Relaxed structures: Sc4AsSbBi2

In Sc4AsSbBi2, one Sb atom in 4 was replaced by S, Sn or Te. All runs used one cell of 32 atoms, in which the atoms and the lattice relaxed.

S substituting for Sb in Sc4AsSbBi2 (P2/m), 1 in 4, relaxed in r2SCAN:
{"group": "C2/m", "cell": {"a": 14.169, "b": 16.331, "c": 8.248, "beta": 124.91}, "sites": [["As", "8j", 0.2481, 0.3759, 0.5007], ["Bi", "2a", 0, 0, 0], ["Bi", "2b", 0, 0.5, 0], ["Bi", "4g", 0, 0.2554, 0], ["Bi", "8j", 0.2498, 0.3751, 0.9993], ["S", "2d", 0, 0.5, 0.5], ["Sb", "2c", 0, 0, 0.5], ["Sb", "4h", 0, 0.2504, 0.5], ["Sc", "4i", 0.2408, 0.5, 0.7247], ["Sc", "4i", 0.2478, 0, 0.7278], ["Sc", "8j", 0.0091, 0.3802, 0.2742], ["Sc", "8j", 0.011, 0.1258, 0.2621], ["Sc", "8j", 0.2485, 0.2502, 0.7292]]}

S substituting for Sb in Sc4AsSbBi2 (P2/m), 1 in 4, relaxed in PBEsol:
{"group": "C2/m", "cell": {"a": 13.984, "b": 16.094, "c": 8.163, "beta": 124.82}, "sites": [["As", "8j", 0.2481, 0.3759, 0.5005], ["Bi", "2a", 0, 0, 0], ["Bi", "2b", 0, 0.5, 0], ["Bi", "4g", 0, 0.2566, 0], ["Bi", "8j", 0.2496, 0.1251, 0.9997], ["S", "2d", 0, 0.5, 0.5], ["Sb", "2c", 0, 0, 0.5], ["Sb", "4h", 0, 0.2501, 0.5], ["Sc", "4i", 0.2389, 0.5, 0.7219], ["Sc", "4i", 0.2476, 0, 0.726], ["Sc", "8j", 0.0093, 0.3816, 0.2776], ["Sc", "8j", 0.0121, 0.1262, 0.2628], ["Sc", "8j", 0.2483, 0.2501, 0.7272]]}

Sn substituting for Sb in Sc4AsSbBi2 (P2/m), 1 in 4, relaxed in r2SCAN:
{"group": "C2/m", "cell": {"a": 14.327, "b": 16.451, "c": 8.309, "beta": 125.28}, "sites": [["As", "8j", 0.2493, 0.1253, 0.4997], ["Bi", "2a", 0, 0, 0], ["Bi", "2b", 0, 0.5, 0], ["Bi", "4g", 0, 0.2506, 0], ["Bi", "8j", 0.2499, 0.3751, 0], ["Sb", "2c", 0, 0, 0.5], ["Sb", "4h", 0, 0.2499, 0.5], ["Sc", "4i", 0.2469, 0.5, 0.7279], ["Sc", "4i", 0.2481, 0, 0.7292], ["Sc", "8j", 0.0101, 0.1252, 0.2642], ["Sc", "8j", 0.0106, 0.3756, 0.266], ["Sc", "8j", 0.2479, 0.2499, 0.7294], ["Sn", "2d", 0, 0.5, 0.5]]}

Sn substituting for Sb in Sc4AsSbBi2 (P2/m), 1 in 4, relaxed in PBEsol:
{"group": "C2/m", "cell": {"a": 14.155, "b": 16.229, "c": 8.225, "beta": 125.3}, "sites": [["As", "8j", 0.2493, 0.1253, 0.4997], ["Bi", "2a", 0, 0, 0], ["Bi", "2b", 0, 0.5, 0], ["Bi", "4g", 0, 0.2504, 0], ["Bi", "8j", 0.2497, 0.3752, 0.9997], ["Sb", "2c", 0, 0, 0.5], ["Sb", "4h", 0, 0.2501, 0.5], ["Sc", "4i", 0.2474, 0.5, 0.7268], ["Sc", "4i", 0.2479, 0, 0.7273], ["Sc", "8j", 0.0106, 0.1252, 0.2656], ["Sc", "8j", 0.0113, 0.3752, 0.2665], ["Sc", "8j", 0.2476, 0.25, 0.7276], ["Sn", "2d", 0, 0.5, 0.5]]}

Te substituting for Sb in Sc4AsSbBi2 (P2/m), 1 in 4, relaxed in r2SCAN:
{"group": "C2/m", "cell": {"a": 14.303, "b": 16.459, "c": 8.302, "beta": 125.16}, "sites": [["As", "8j", 0.2494, 0.3752, 0.4997], ["Bi", "2a", 0, 0, 0], ["Bi", "2b", 0, 0.5, 0], ["Bi", "4g", 0, 0.2486, 0], ["Bi", "8j", 0.2495, 0.3752, 0.999], ["Sb", "2c", 0, 0, 0.5], ["Sb", "4h", 0, 0.2502, 0.5], ["Sc", "4i", 0.248, 0, 0.7298], ["Sc", "4i", 0.2487, 0, 0.2679], ["Sc", "8j", 0.0103, 0.1247, 0.2657], ["Sc", "8j", 0.0106, 0.3729, 0.2609], ["Sc", "8j", 0.2477, 0.2503, 0.7294], ["Te", "2d", 0, 0.5, 0.5]]}

Te substituting for Sb in Sc4AsSbBi2 (P2/m), 1 in 4, relaxed in PBEsol:
{"group": "C2/m", "cell": {"a": 14.122, "b": 16.229, "c": 8.212, "beta": 125.09}, "sites": [["As", "8j", 0.2495, 0.3752, 0.4998], ["Bi", "2a", 0, 0, 0], ["Bi", "2b", 0, 0.5, 0], ["Bi", "4g", 0, 0.2487, 0], ["Bi", "8j", 0.2497, 0.3751, 0.9992], ["Sb", "2c", 0, 0, 0.5], ["Sb", "4h", 0, 0.2501, 0.5], ["Sc", "4i", 0.2477, 0, 0.7279], ["Sc", "4i", 0.2497, 0, 0.2704], ["Sc", "8j", 0.0111, 0.1247, 0.2667], ["Sc", "8j", 0.0113, 0.3733, 0.263], ["Sc", "8j", 0.2476, 0.2502, 0.7275], ["Te", "2d", 0, 0.5, 0.5]]}
